Relaxed structures: Y4ZnGa3

Films of Y4ZnGa3 with (010) faces were cut to different thicknesses. Each has the bulk's composition, and bare surfaces. Indices refer to the conventional cell of the ordered crystal (Imm2). On the tetragonal axes of the simpler crystal in which Zn and Ga aren't told apart, (010) is of the type {100}. The in-plane lattice was held at the bulk's, and all atoms relaxed.

Y4ZnGa3 (Imm2), relaxed in r2SCAN:
{"group": "Imm2", "cell": {"a": 4.076, "b": 4.295, "c": 21.83}, "sites": [["Ga", "2a", 0, 0, 0.1416], ["Ga", "2b", 0, 0.5, 0.3903], ["Ga", "2b", 0, 0.5, 0.7154], ["Y", "2a", 0, 0, 0.6091], ["Y", "2a", 0, 0, 0.9993], ["Y", "2b", 0, 0.5, 0.2472], ["Y", "2b", 0, 0.5, 0.8573], ["Zn", "2a", 0, 0, 0.4643]]}

Y4ZnGa3 (Imm2), relaxed in PBEsol:
{"group": "Imm2", "cell": {"a": 3.969, "b": 4.283, "c": 21.704}, "sites": [["Ga", "2a", 0, 0, 0.1407], ["Ga", "2b", 0, 0.5, 0.3907], ["Ga", "2b", 0, 0.5, 0.7161], ["Y", "2a", 0, 0, 0.0008], ["Y", "2a", 0, 0, 0.6083], ["Y", "2b", 0, 0.5, 0.2479], ["Y", "2b", 0, 0.5, 0.8559], ["Zn", "2a", 0, 0, 0.4642]]}

The (010) surface of Y4ZnGa3 (Imm2), 4.3 Å film, relaxed in r2SCAN:
16
Lattice="21.83 0 0 0 4.0755 0 0 0 15.1409" pbc="T T F"
Y 19.612 2.038 6.098
Y 16.189 0 6.233
Zn 0.794 2.038 6.33
Y 3.313 0 6.654
Ga 13.193 0 6.703
Y 10.854 2.038 6.938
Ga 6.302 0 7.209
Ga 7.796 2.038 7.261
Ga 18.711 0 7.88
Ga 17.217 2.038 7.932
Y 21.769 0 8.203
Ga 2.278 2.038 8.437
Y 14.228 2.038 8.487
Zn 11.709 0 8.811
Y 5.274 2.038 8.908
Y 8.697 0 9.043

The (010) surface of Y4ZnGa3 (Imm2), 4.3 Å film, relaxed in PBEsol:
16
Lattice="21.7043 0 0 0 3.9694 0 0 0 15.1409" pbc="T T F"
Y 19.49 1.985 6.249
Y 16.133 0 6.34
Zn 0.777 1.985 6.381
Y 3.264 0 6.646
Ga 13.133 0 6.635
Y 10.791 1.985 6.841
Ga 6.245 0 7.043
Ga 7.771 1.985 7.074
Ga 18.623 0 8.067
Ga 17.097 1.985 8.098
Y 21.643 0 8.3
Ga 2.281 1.985 8.506
Y 14.116 1.985 8.495
Zn 11.629 0 8.76
Y 5.281 1.985 8.801
Y 8.638 0 8.892

The (010) surface of Y4ZnGa3 (Imm2), 6.4 Å film, relaxed in r2SCAN:
24
Lattice="21.83 0 0 0 4.0755 0 0 0 17.2819" pbc="T T F"
Ga 13.266 0 6.542
Y 3.069 0 6.64
Y 16.326 0 6.58
Zn 0.743 2.038 6.607
Y 11.028 2.038 6.55
Y 19.509 2.038 6.616
Ga 6.265 0 6.745
Ga 7.84 2.038 6.723
Y 8.72 0 8.641
Zn 11.684 0 8.641
Ga 18.698 0 8.641
Y 21.727 0 8.641
Ga 2.431 2.038 8.641
Y 5.396 2.038 8.641
Y 14.134 2.038 8.641
Ga 17.106 2.038 8.641
Ga 6.265 0 10.537
Y 3.069 0 10.642
Ga 7.84 2.038 10.559
Ga 13.266 0 10.74
Y 16.326 0 10.702
Zn 0.743 2.038 10.675
Y 11.028 2.038 10.732
Y 19.509 2.038 10.666

The (010) surface of Y4ZnGa3 (Imm2), 6.4 Å film, relaxed in PBEsol:
24
Lattice="21.7043 0 0 0 3.9694 0 0 0 17.2819" pbc="T T F"
Ga 13.191 0 6.517
Y 10.941 1.985 6.54
Y 3.067 0 6.616
Y 16.238 0 6.581
Zn 0.728 1.985 6.584
Y 19.387 1.985 6.61
Ga 6.198 0 6.702
Ga 7.827 1.985 6.686
Y 8.679 0 8.641
Zn 11.636 0 8.641
Ga 18.597 0 8.641
Y 21.577 0 8.641
Ga 2.417 1.985 8.641
Y 5.37 1.985 8.641
Y 14.079 1.985 8.641
Ga 17.01 1.985 8.641
Ga 6.198 0 10.579
Ga 7.827 1.985 10.596
Y 3.067 0 10.666
Y 16.238 0 10.701
Zn 0.728 1.985 10.698
Y 10.941 1.985 10.742
Y 19.387 1.985 10.672
Ga 13.191 0 10.765

The (010) surface of Y4ZnGa3 (Imm2), 8.6 Å film, relaxed in r2SCAN:
32
Lattice="21.83 0 0 0 4.0755 0 0 0 19.4228" pbc="T T F"
Y 19.519 2.038 6.532
Ga 13.202 0 6.608
Y 16.249 0 6.566
Zn 0.734 2.038 6.614
Y 11.011 2.038 6.62
Y 3.14 0 6.652
Ga 6.291 0 6.864
Ga 7.856 2.038 6.879
Ga 18.716 0 8.45
Ga 17.114 2.038 8.464
Y 21.81 0 8.636
Ga 2.449 2.038 8.621
Zn 11.676 0 8.732
Y 14.06 2.038 8.72
Y 8.633 0 8.818
Y 5.477 2.038 8.763
Y 19.548 2.038 10.605
Y 3.145 0 10.703
Y 16.392 0 10.66
Zn 0.761 2.038 10.691
Ga 13.364 0 10.802
Y 10.895 2.038 10.787
Ga 6.199 0 10.959
Ga 7.801 2.038 10.973
Ga 18.771 0 12.544
Ga 17.206 2.038 12.559
Y 0.096 0 12.803
Zn 11.649 0 12.809
Ga 2.287 2.038 12.815
Y 14.055 2.038 12.771
Y 8.604 0 12.891
Y 5.334 2.038 12.857

The (010) surface of Y4ZnGa3 (Imm2), 8.6 Å film, relaxed in PBEsol:
32
Lattice="21.7043 0 0 0 3.9694 0 0 0 19.4228" pbc="T T F"
Y 3.079 0 6.62
Ga 13.172 0 6.569
Y 16.208 0 6.622
Zn 0.708 1.985 6.59
Y 10.957 1.985 6.592
Y 19.384 1.985 6.601
Ga 6.198 0 6.737
Ga 7.851 1.985 6.752
Ga 18.624 0 8.574
Y 21.658 0 8.65
Ga 2.409 1.985 8.635
Ga 17.011 1.985 8.591
Y 8.593 0 8.724
Zn 11.622 0 8.707
Y 5.425 1.985 8.677
Y 14.013 1.985 8.714
Y 3.161 0 10.708
Y 16.277 0 10.746
Zn 0.77 1.985 10.716
Y 19.445 1.985 10.699
Ga 6.159 0 10.831
Ga 13.261 0 10.787
Ga 7.772 1.985 10.849
Y 10.806 1.985 10.773
Ga 18.703 0 12.671
Ga 17.05 1.985 12.686
Y 0.105 0 12.831
Y 8.532 0 12.822
Zn 11.56 0 12.832
Y 5.355 1.985 12.801
Y 13.931 1.985 12.803
Ga 2.32 1.985 12.853

The (010) surface of Y4ZnGa3 (Imm2), 10.7 Å film, relaxed in r2SCAN:
40
Lattice="21.83 0 0 0 4.0755 0 0 0 21.5638" pbc="T T F"
Y 11.052 2.038 6.522
Y 3.07 0 6.641
Ga 13.259 0 6.561
Y 16.323 0 6.558
Y 19.498 2.038 6.576
Ga 6.234 0 6.7
Zn 0.72 2.038 6.665
Ga 7.852 2.038 6.681
Y 8.624 0 8.648
Ga 18.723 0 8.584
Ga 17.108 2.038 8.575
Zn 11.688 0 8.667
Y 21.777 0 8.709
Ga 2.432 2.038 8.677
Y 5.48 2.038 8.662
Y 14.082 2.038 8.701
Y 3.124 0 10.782
Ga 6.237 0 10.782
Ga 13.323 0 10.782
Y 16.44 0 10.782
Zn 0.756 2.038 10.782
Ga 7.84 2.038 10.782
Y 10.938 2.038 10.782
Y 19.425 2.038 10.782
Y 8.624 0 12.916
Zn 11.688 0 12.897
Y 21.777 0 12.855
Ga 2.432 2.038 12.887
Y 5.48 2.038 12.902
Y 14.082 2.038 12.863
Ga 18.723 0 12.98
Ga 17.108 2.038 12.989
Y 3.07 0 14.923
Ga 6.234 0 14.864
Zn 0.72 2.038 14.899
Ga 7.852 2.038 14.883
Ga 13.259 0 15.003
Y 16.323 0 15.006
Y 11.052 2.038 15.042
Y 19.498 2.038 14.988

The (010) surface of Y4ZnGa3 (Imm2), 10.7 Å film, relaxed in PBEsol:
40
Lattice="21.7043 0 0 0 3.9694 0 0 0 21.5638" pbc="T T F"
Ga 13.18 0 6.525
Y 10.961 1.985 6.526
Y 3.058 0 6.647
Y 16.238 0 6.574
Zn 0.7 1.985 6.647
Y 19.374 1.985 6.59
Ga 6.169 0 6.685
Ga 7.839 1.985 6.663
Ga 18.623 0 8.602
Ga 17.006 1.985 8.595
Y 8.596 0 8.653
Zn 11.646 0 8.669
Y 21.626 0 8.709
Ga 2.397 1.985 8.686
Y 5.436 1.985 8.667
Y 14.033 1.985 8.693
Y 3.133 0 10.782
Ga 6.193 0 10.782
Ga 13.249 0 10.782
Y 16.332 0 10.782
Zn 0.755 1.985 10.782
Ga 7.817 1.985 10.782
Y 10.855 1.985 10.782
Y 19.327 1.985 10.782
Y 8.596 0 12.911
Zn 11.646 0 12.894
Y 21.626 0 12.855
Ga 2.397 1.985 12.878
Y 5.436 1.985 12.896
Y 14.033 1.985 12.871
Ga 18.623 0 12.961
Ga 17.006 1.985 12.968
Y 3.058 0 14.917
Ga 6.169 0 14.878
Zn 0.7 1.985 14.917
Ga 7.839 1.985 14.901
Ga 13.18 0 15.039
Y 16.238 0 14.99
Y 10.961 1.985 15.038
Y 19.374 1.985 14.974
